Orthorhombic ScHfAu4Si2 from first principles

This crystal was built from ScHfPt4Si2 (Amm2) by replacing Pt by Au.

The geometry is from r2SCAN (500 eV cutoff) under symmetry constraints. Values from PBEsol and the machine-learned potential SevenNet-0 follow a separate relaxation.

Computing times, on virtual CPUs of a shared AMD EPYC server
Method | k-points | One run
r2SCAN | 6×11×11 | 3.1 min on 1 CPU
PBEsol | 6×11×11 | 1.8 min on 1 CPU
r2SCAN+rVV10 | 6×11×11 | 1.7 min on 2 CPUs
HSE06 | 5×9×9 | 92 s on 8 CPUs
SevenNet-0 | n/a | under 1 s on 1 CPU
One run is the wall time to compute the 8-atom cell from scratch, at fixed geometry with those k-points, plus any analysis of its bands, orbitals and charges, which differs between methods.

The density of states is a broadened average over interpolated bands, and can be 20% or more from the value at the Fermi level itself.

The crystal is orthorhombic (Amm2). Its primitive cell in fractional coordinates:
a, b, c = 6.986, 5.351, 5.351 Å; α, β, γ = 44.21°, 90°, 90°
Si 0 0.2681 0.2681
Si 0.5 0.8408 0.8408
Sc 0 0.985 0.985
Hf 0.5 0.12 0.12
Au 0.2059 0.6869 0.6869
Au 0.7941 0.6869 0.6869
Au 0.2946 0.4171 0.4171
Au 0.7054 0.4171 0.4171

Property | r2SCAN | PBEsol | SevenNet-0
Formation energy (eV/atom) | −0.492 | −0.542 | −0.518
Volume per atom (Å³) | 17.43 | 17.11 | 17.65
Bulk modulus (GPa) | 149 | 154 | 128
Density of states at E_F (states/eV per atom) | 0.27 | 0.31 | n/a
Shear modulus (GPa) | 45 | 47 | 18
Debye temperature from elasticity (K) | 245 | 248 | 156
Highest phonon at Γ (cm⁻¹) | n/a | 315 | 290

It has no band gap in r2SCAN. It has none in HSE06 either.

At 0 K, PBEsol finds no imaginary vibration at the zone centre.